Relaxed structures: W2MoGe2Si4

Shear strain was applied to W2MoGe2Si4 between [001] and [100]. The strain is the decrease of the right angle between them, in hundredths of a radian. Indices refer to the conventional cell of the ordered crystal (Fmm2). Only the atoms relaxed in the strained cells.

W2MoGe2Si4 (Fmm2), relaxed in PBEsol (GPAW):
{"group": "Fmm2", "cell": {"a": 4.583, "b": 7.948, "c": 13.735}, "sites": [["Ge", "8c", 0, 0.166, 0.167], ["Mo", "4a", 0, 0, 0.3353], ["Si", "8c", 0, 0.1632, 0.835], ["Si", "8c", 0, 0.1634, 0.498], ["W", "4a", 0, 0, 0.667], ["W", "4a", 0, 0, 0.9976]]}

W2MoGe2Si4 (Fmm2), relaxed in SCAN (VASP):
{"group": "Fmm2", "cell": {"a": 4.578, "b": 7.917, "c": 13.717}, "sites": [["Ge", "8c", 0, 0.1648, 0.1669], ["Mo", "4a", 0, 0, 0.3353], ["Si", "8c", 0, 0.1627, 0.835], ["Si", "8c", 0, 0.1629, 0.4981], ["W", "4a", 0, 0, 0.667], ["W", "4a", 0, 0, 0.9976]]}

W2MoGe2Si4 (Fmm2), relaxed in rev-vdW-DF2 (CP2K):
{"group": "Fmm2", "cell": {"a": 4.63, "b": 8.027, "c": 13.875}, "sites": [["Ge", "8c", 0, 0.1656, 0.1668], ["Mo", "4a", 0, 0, 0.3359], ["Si", "8c", 0, 0.1623, 0.8353], ["Si", "8c", 0, 0.1626, 0.4979], ["W", "4a", 0, 0, 0.667], ["W", "4a", 0, 0, 0.9971]]}

W2MoGe2Si4 (Fmm2), +1.5% shear strain between [001] and [100], relaxed in PBEsol (GPAW):
{"group": "Cm", "cell": {"a": 4.583, "b": 7.948, "c": 7.207, "beta": 107.68}, "sites": [["Ge", "4b", 0.1671, 0.166, 0.334], ["Mo", "2a", 0.336, 0, 0.6707], ["Si", "4b", 0.3351, 0.3368, 0.67], ["Si", "4b", 0.4979, 0.1634, 0.9961], ["W", "2a", 0.1671, 0.5, 0.3339], ["W", "2a", 0.4969, 0.5, 0.9953]]}

W2MoGe2Si4 (Fmm2), +1.5% shear strain between [001] and [100], relaxed in rev-vdW-DF2 (CP2K):
{"group": "Cm", "cell": {"a": 4.631, "b": 8.027, "c": 7.281, "beta": 107.68}, "sites": [["Ge", "4b", 0.1669, 0.1656, 0.3337], ["Mo", "2a", 0.3367, 0, 0.6718], ["Si", "4b", 0.3354, 0.3377, 0.6706], ["Si", "4b", 0.4977, 0.1626, 0.9958], ["W", "2a", 0.1671, 0.5, 0.3339], ["W", "2a", 0.4962, 0.5, 0.9942]]}

W2MoGe2Si4 (Fmm2), +3% shear strain between [001] and [100], relaxed in PBEsol (GPAW):
{"group": "Cm", "cell": {"a": 4.583, "b": 7.948, "c": 7.175, "beta": 106.9}, "sites": [["Ge", "4b", 0.1671, 0.166, 0.334], ["Mo", "2a", 0.3366, 0, 0.6707], ["Si", "4b", 0.3352, 0.3369, 0.67], ["Si", "4b", 0.4977, 0.1633, 0.9961], ["W", "2a", 0.1672, 0.5, 0.3339], ["W", "2a", 0.4962, 0.5, 0.9952]]}

W2MoGe2Si4 (Fmm2), +3% shear strain between [001] and [100], relaxed in rev-vdW-DF2 (CP2K):
{"group": "Cm", "cell": {"a": 4.631, "b": 8.027, "c": 7.249, "beta": 106.9}, "sites": [["Ge", "4b", 0.167, 0.1656, 0.3337], ["Mo", "2a", 0.3375, 0, 0.6719], ["Si", "4b", 0.3355, 0.3378, 0.6706], ["Si", "4b", 0.4975, 0.1626, 0.9958], ["W", "2a", 0.1673, 0.5, 0.3339], ["W", "2a", 0.4952, 0.5, 0.9941]]}

W2MoGe2Si4 (Fmm2), +4.5% shear strain between [001] and [100], relaxed in PBEsol (GPAW):
{"group": "Cm", "cell": {"a": 4.584, "b": 7.948, "c": 7.143, "beta": 106.12}, "sites": [["Ge", "4b", 0.1672, 0.1659, 0.334], ["Mo", "2a", 0.3372, 0, 0.6709], ["Si", "4b", 0.3353, 0.3369, 0.6699], ["Si", "4b", 0.4976, 0.1633, 0.9961], ["W", "2a", 0.1673, 0.5, 0.3339], ["W", "2a", 0.4955, 0.5, 0.9951]]}

W2MoGe2Si4 (Fmm2), +4.5% shear strain between [001] and [100], relaxed in SCAN (VASP):
{"group": "Cm", "cell": {"a": 4.579, "b": 7.917, "c": 7.134, "beta": 106.12}, "sites": [["Ge", "4b", 0.3329, 0.3351, 0.6662], ["Mo", "2a", 0.1629, 0.5, 0.3291], ["Si", "4b", 0.0022, 0.3371, 0.0037], ["Si", "4b", 0.1648, 0.1627, 0.3301], ["W", "2a", 0.0046, 0, 0.0049], ["W", "2a", 0.3325, 0, 0.6659]]}

W2MoGe2Si4 (Fmm2), +4.5% shear strain between [001] and [100], relaxed in rev-vdW-DF2 (CP2K):
{"group": "Cm", "cell": {"a": 4.632, "b": 8.027, "c": 7.216, "beta": 106.12}, "sites": [["Ge", "4b", 0.1671, 0.1655, 0.3337], ["Mo", "2a", 0.3383, 0, 0.672], ["Si", "4b", 0.3357, 0.3378, 0.6706], ["Si", "4b", 0.4973, 0.1626, 0.9958], ["W", "2a", 0.1675, 0.5, 0.3339], ["W", "2a", 0.4942, 0.5, 0.994]]}
